Relaxed structures: GeLuScTiO6

In GeLuScTiO6, one Lu atom in 4 was replaced by Zr or Hf. All runs used one cell of 40 atoms, in which the atoms and the lattice relaxed.

Zr substituting for Lu in GeLuScTiO6 (R3), 1 in 4, spin-polarized, relaxed in LDA (VASP):
{"group": "R3", "cell": {"a": 10.547, "c": 14.739}, "sites": [["Ge", "3a", 0, 0, 0.49], ["Ge", "9b", 0.0053, 0.5031, 0.4912], ["Lu", "9b", 0.0009, 0.5005, 0.2224], ["O", "9b", 0.0002, 0.3253, 0.2943], ["O", "9b", 0.0052, 0.8428, 0.9622], ["O", "9b", 0.0059, 0.8358, 0.2923], ["O", "9b", 0.0077, 0.6475, 0.1092], ["O", "9b", 0.0129, 0.1519, 0.1147], ["O", "9b", 0.0156, 0.1901, 0.4435], ["O", "9b", 0.1724, 0.6782, 0.2936], ["O", "9b", 0.1725, 0.4849, 0.4432], ["Sc", "3a", 0, 0, 0.7059], ["Sc", "9b", 0.0003, 0.5014, 0.7101], ["Ti", "3a", 0, 0, 0.0186], ["Ti", "9b", 0.0002, 0.4972, 0.0164], ["Zr", "3a", 0, 0, 0.222]]}

Hf substituting for Lu in GeLuScTiO6 (R3), 1 in 4, spin-polarized, relaxed in LDA (VASP):
{"group": "R3", "cell": {"a": 10.551, "c": 14.685}, "sites": [["Ge", "3a", 0, 0, 0.4903], ["Ge", "9b", 0.0049, 0.5031, 0.4912], ["Hf", "3a", 0, 0, 0.2217], ["Lu", "9b", 0.0009, 0.5003, 0.2224], ["O", "9b", 0.0048, 0.8373, 0.2916], ["O", "9b", 0.0052, 0.8429, 0.9622], ["O", "9b", 0.0082, 0.6475, 0.1089], ["O", "9b", 0.0083, 0.3411, 0.9609], ["O", "9b", 0.0145, 0.1509, 0.1162], ["O", "9b", 0.0153, 0.1905, 0.4439], ["O", "9b", 0.1724, 0.4848, 0.443], ["O", "9b", 0.1729, 0.1604, 0.6264], ["Sc", "3a", 0, 0, 0.7061], ["Sc", "9b", 0.0001, 0.5012, 0.7103], ["Ti", "3a", 0, 0, 0.018], ["Ti", "9b", 0.001, 0.4979, 0.0161]]}
